Relaxed structures: Y3Sc2InN6

In Y3Sc2InN6, every In atom was replaced by Al or Ga. Each began in the structure of Y3Sc2InN6, and the atoms and the lattice relaxed within its symmetry.

Y3Sc2InN6 (Pmm2), relaxed in HSE06 (VASP):
{"group": "Pmm2", "cell": {"a": 3.33, "b": 4.749, "c": 9.972}, "sites": [["In", "1a", 0, 0, 0.66], ["N", "1b", 0, 0.5, 0.3452], ["N", "1b", 0, 0.5, 0.6536], ["N", "1b", 0, 0.5, 0.9993], ["N", "1c", 0.5, 0, 0.1782], ["N", "1c", 0.5, 0, 0.4933], ["N", "1c", 0.5, 0, 0.8291], ["Sc", "1a", 0, 0, 0.3425], ["Sc", "1d", 0.5, 0.5, 0.4984], ["Y", "1a", 0, 0, 0.0015], ["Y", "1d", 0.5, 0.5, 0.1752], ["Y", "1d", 0.5, 0.5, 0.8238]]}

Y3Sc2AlN6 (Pmm2), unstable to distortion according to a learned potential, relaxed in PBEsol (Quantum ESPRESSO):
{"group": "Pmm2", "cell": {"a": 3.242, "b": 4.686, "c": 9.775}, "sites": [["Al", "1a", 0, 0, 0.6585], ["N", "1b", 0, 0.5, 0.3481], ["N", "1b", 0, 0.5, 0.6528], ["N", "1b", 0, 0.5, 0.9983], ["N", "1c", 0.5, 0, 0.1799], ["N", "1c", 0.5, 0, 0.5109], ["N", "1c", 0.5, 0, 0.8096], ["Sc", "1a", 0, 0, 0.3482], ["Sc", "1d", 0.5, 0.5, 0.5028], ["Y", "1a", 0, 0, 0.9966], ["Y", "1d", 0.5, 0.5, 0.176], ["Y", "1d", 0.5, 0.5, 0.8184]]}

Y3Sc2AlN6 (Pmm2), unstable to distortion according to a learned potential, relaxed in r2SCAN (VASP):
{"group": "Pmm2", "cell": {"a": 3.262, "b": 4.721, "c": 9.85}, "sites": [["Al", "1a", 0, 0, 0.6587], ["N", "1b", 0, 0.5, 0.3475], ["N", "1b", 0, 0.5, 0.6532], ["N", "1b", 0, 0.5, 0.9979], ["N", "1c", 0.5, 0, 0.1796], ["N", "1c", 0.5, 0, 0.5123], ["N", "1c", 0.5, 0, 0.8083], ["Sc", "1a", 0, 0, 0.3483], ["Sc", "1d", 0.5, 0.5, 0.5037], ["Y", "1a", 0, 0, 0.9962], ["Y", "1d", 0.5, 0.5, 0.1761], ["Y", "1d", 0.5, 0.5, 0.8183]]}

Y3Sc2GaN6 (Pmm2), unstable to distortion according to a learned potential, relaxed in PBEsol (Quantum ESPRESSO):
{"group": "Pmm2", "cell": {"a": 3.268, "b": 4.703, "c": 9.787}, "sites": [["Ga", "1a", 0, 0, 0.6589], ["N", "1b", 0, 0.5, 0.3474], ["N", "1b", 0, 0.5, 0.6523], ["N", "1b", 0, 0.5, 0.9983], ["N", "1c", 0.5, 0, 0.1804], ["N", "1c", 0.5, 0, 0.506], ["N", "1c", 0.5, 0, 0.8174], ["Sc", "1a", 0, 0, 0.3467], ["Sc", "1d", 0.5, 0.5, 0.5016], ["Y", "1a", 0, 0, 0.9975], ["Y", "1d", 0.5, 0.5, 0.1753], ["Y", "1d", 0.5, 0.5, 0.8182]]}

Y3Sc2GaN6 (Pmm2), unstable to distortion according to a learned potential, relaxed in r2SCAN (VASP):
{"group": "Pmm2", "cell": {"a": 3.291, "b": 4.738, "c": 9.865}, "sites": [["Ga", "1a", 0, 0, 0.6591], ["N", "1b", 0, 0.5, 0.3469], ["N", "1b", 0, 0.5, 0.6528], ["N", "1b", 0, 0.5, 0.998], ["N", "1c", 0.5, 0, 0.1798], ["N", "1c", 0.5, 0, 0.507], ["N", "1c", 0.5, 0, 0.8161], ["Sc", "1a", 0, 0, 0.3468], ["Sc", "1d", 0.5, 0.5, 0.5025], ["Y", "1a", 0, 0, 0.9973], ["Y", "1d", 0.5, 0.5, 0.1755], ["Y", "1d", 0.5, 0.5, 0.8182]]}

Y3Sc2GaN6 (Pmm2), held on the lattice of Y3Sc2InN6, relaxed in HSE06 (VASP):
{"group": "Pmm2", "cell": {"a": 3.33, "b": 4.749, "c": 9.972}, "sites": [["Ga", "1a", 0, 0, 0.6597], ["N", "1b", 0, 0.5, 0.3466], ["N", "1b", 0, 0.5, 0.6532], ["N", "1b", 0, 0.5, 0.9981], ["N", "1c", 0.5, 0, 0.1789], ["N", "1c", 0.5, 0, 0.5057], ["N", "1c", 0.5, 0, 0.8163], ["Sc", "1a", 0, 0, 0.3467], ["Sc", "1d", 0.5, 0.5, 0.5027], ["Y", "1a", 0, 0, 0.9979], ["Y", "1d", 0.5, 0.5, 0.1756], ["Y", "1d", 0.5, 0.5, 0.8185]]}

Y3Sc2GaN6 (Pmm2), held on the lattice of Y3Sc2InN6, relaxed in PBEsol (Quantum ESPRESSO):
{"group": "Pmm2", "cell": {"a": 3.318, "b": 4.729, "c": 9.927}, "sites": [["Ga", "1a", 0, 0, 0.6581], ["N", "1b", 0, 0.5, 0.3474], ["N", "1b", 0, 0.5, 0.6525], ["N", "1b", 0, 0.5, 0.9986], ["N", "1c", 0.5, 0, 0.1808], ["N", "1c", 0.5, 0, 0.5057], ["N", "1c", 0.5, 0, 0.8192], ["Sc", "1a", 0, 0, 0.3459], ["Sc", "1d", 0.5, 0.5, 0.5014], ["Y", "1a", 0, 0, 0.9973], ["Y", "1d", 0.5, 0.5, 0.1752], ["Y", "1d", 0.5, 0.5, 0.8179]]}

Y3Sc2GaN6 (Pmm2), held on the lattice of Y3Sc2InN6, relaxed in r2SCAN (VASP):
{"group": "Pmm2", "cell": {"a": 3.343, "b": 4.766, "c": 10.01}, "sites": [["Ga", "1a", 0, 0, 0.6589], ["N", "1b", 0, 0.5, 0.3468], ["N", "1b", 0, 0.5, 0.6529], ["N", "1b", 0, 0.5, 0.9982], ["N", "1c", 0.5, 0, 0.1797], ["N", "1c", 0.5, 0, 0.5063], ["N", "1c", 0.5, 0, 0.8172], ["Sc", "1a", 0, 0, 0.3465], ["Sc", "1d", 0.5, 0.5, 0.5024], ["Y", "1a", 0, 0, 0.9975], ["Y", "1d", 0.5, 0.5, 0.1755], ["Y", "1d", 0.5, 0.5, 0.8181]]}
